Monoclinic MoNbCN from first principles

MoNbCN was derived from VNbCN (C2/m; itself made from NbN by substitution) by replacing V by Mo.

Method
The geometry is from r2SCAN (VASP, 520 eV cutoff) under symmetry constraints. Values from PBEsol (VASP) and the machine-learned potential MACE-MPA-0 follow a separate relaxation.

Computing times, on virtual CPUs of a shared Intel Xeon server
Method | k-points | One run
r2SCAN (VASP) | 13×13×7 | not given
r2SCAN (GPAW) | 13×13×7 | 22 min on 8 CPUs
PBEsol (VASP) | 13×13×7 | not given
MS-PBEl (VASP) | 13×13×7 | not given
HSE06 (VASP) | 7×7×4 | not given
MACE-MPA-0 | n/a | under 1 s on 1 CPU
One run is the wall time to compute the 8-atom cell from scratch, at fixed geometry with those k-points, plus any analysis of its bands, orbitals and charges, which differs between methods.

The formation energy's elemental references include diamond-cubic C. The density of states is a broadened average over interpolated bands, and can be 20% or more from the value at the Fermi level itself.

Structure
The crystal is monoclinic, C2/m (No. 12), with a = 10.348 Å, b = 3.158 Å, c = 5.414 Å, β = 101.2°. Its sites are C 4i (1/4, 0, 0.253); N 2b (0, 1/2, 0), 2c (0, 0, 1/2); Mo 4i (0.8513, 0, 0.126); Nb 4i (0.6276, 0, 0.361).

Properties
Method | Formation energy (eV/atom) | Volume per atom (Å³) | Bulk modulus (GPa) | Density of states at E_F (states/eV per atom)
r2SCAN | −0.560 | 10.85 | n/a | 0.45
PBEsol | −0.564 | 10.54 | n/a | 0.45
MACE-MPA-0 | −0.506 | 10.86 | 239 | n/a

It has no band gap in r2SCAN, and the states at the Fermi level are mainly Mo d and Nb d.

Stability
At 0 K, MACE-MPA-0 finds it unstable, with imaginary vibration at the zone centre (down to 59i cm⁻¹).